Computed properties of In7N5As2 (R3m)

This crystal was modelled from In7P5As2 (R3m; itself made from InP by substitution) by replacing P by N.

PBEsol: plane-wave DFT (VASP), gave the structure
PET-OMAD-S: machine-learned potential, relaxed for itself

Computing times, on virtual CPUs of a shared server
Method | k-points | One run
PBEsol (VASP) | 10×10×10 | 4.3 min on 16 CPUs
PET-OMAD-S | n/a | under 1 s on 1 CPU
One run is the wall time to compute the 14-atom cell from scratch, at fixed geometry with those k-points, plus any analysis of its bands, orbitals and charges, which differs between methods.

The density of states is a broadened average over interpolated bands, and can be 20% or more from the value at the Fermi level itself.

The crystal is trigonal (R3m). Its primitive cell in extended XYZ format, in Å:
14
Lattice="0 -1.8441 -3.194 0 -3.6881 0 -21.9923 1.8441 1.0647" pbc="T T T"
N -19.295 -3.688 -2.129
N -16.481 0 0
N -13.674 -1.844 -1.065
N -10.869 -3.688 -2.129
N -0.125 -3.688 -2.129
As -7.59 0 0
As -3.634 -1.844 -1.065
In -21.445 -3.688 -2.129
In -18.648 0 0
In -15.857 -1.844 -1.065
In -13.073 -3.688 -2.129
In -10.289 0 0
In -6.218 -1.844 -1.065
In -2.246 -3.688 -2.129

Property | PBEsol | PET-OMAD-S
Formation energy (eV/atom) | 0.094 | 0.098
Volume per atom (Å³) | 18.50 | 18.51
Density of states within 0.4 eV of E_F (states/eV per atom) | 0.13 | n/a

It has no band gap in PBEsol.

At 0 K, PET-OMAD-S finds it unstable, with imaginary vibration in a supercell of 56 atoms (down to 27i cm⁻¹). In PBEsol it is unstable against its elements.